Crystal record: RbK2VO3 (P213)

The starting structure is that of K3SbO3 (P213), with Sb replaced by V, and the K on one of its sites replaced by Rb.

VASP relaxed the atoms and the lattice in PBE+U, with PBE PAW potentials (O, K_sv, V_pv, Rb_sv), a 520 eV cutoff, Gaussian smearing of 0.05 eV, U = 3.25 eV on V d and 3×3×3 k-points along the computed cell's own vectors. r2SCAN was run once at that geometry, with no U, from the same starting spins. The spins are collinear and spin–orbit coupling is left out, so no moment has an orbital part. An atom's moment is the part within a sphere round it, so the atoms' moments needn't add up to the cell's.

Computing times, on virtual CPUs of a shared Intel Xeon server
Method | k-points | Work | Runs | Total CPU time
PBE+U (VASP) | 3×3×3 | 1 cell of 28 atoms, relaxed | 7 | 3.3 h
r2SCAN (VASP) | 3×3×3 | 1 cell of 28 atoms, fixed geometry | 1 | 42 min
A total includes any relaxation, mostly from another method's geometry, and further runs for band edges, spin states, other properties or references, whose cells and meshes can differ.

The PBE+U formation energy is against the pure elements, each relaxed by the same method but with no U on V. It includes the fitted corrections of Wang et al. (2021) that the Materials Project uses: −0.687 eV for each O and −1.700 eV for each V. In a test on known compounds, such values lay typically 0.05 eV per atom from measured enthalpies, and over 0.18 in one case of ten. It doesn't show whether the crystal is stable against other compounds.

The crystal is cubic, P213 (No. 198), with a = 8.770 Å. These and the sites are of the conventional cell, and the computed one has 28 atoms.

Element | Site | Position | Spin moment in PBE+U (μB) | Spin moment in r2SCAN (μB)
O | 12b | 0.0208, 0.2031, 0.4427 | 0.00 | 0.00
K | 4a | 0.0026, 0.4974, 0.5026 | 0.00 | 0.00
K | 4a | 0.2505, 0.2505, 0.2505 | 0.00 | 0.00
V | 4a | 0.4737, 0.4737, 0.4737 | 0.00 | 0.00
Rb | 4a | 0.2366, 0.2634, 0.7366 | 0.00 | 0.00

Property | Method and value
Net spin moment of the 28-atom cell | PBE+U gives 0.00 μB, r2SCAN gives 0.01 μB
Formation energy | PBE+U gives −1.874 eV/atom
Volume | PBE+U gives 24.09 Å³ per atom

In PBE+U the state given has no atom with a moment of 0.1 μB or more, and a gap at the computed k-points. Its spins started with sizes of 3 μB on V. The crystal was first relaxed from a start with parallel spins, and two other patterns of signs were then tried at that geometry. Both ended with much the same moments as the first. An order that wasn't tried may lie lower. The relaxation kept the symmetry of the atoms and their starting spins. Any distortions of under 0.02 Å were then averaged out.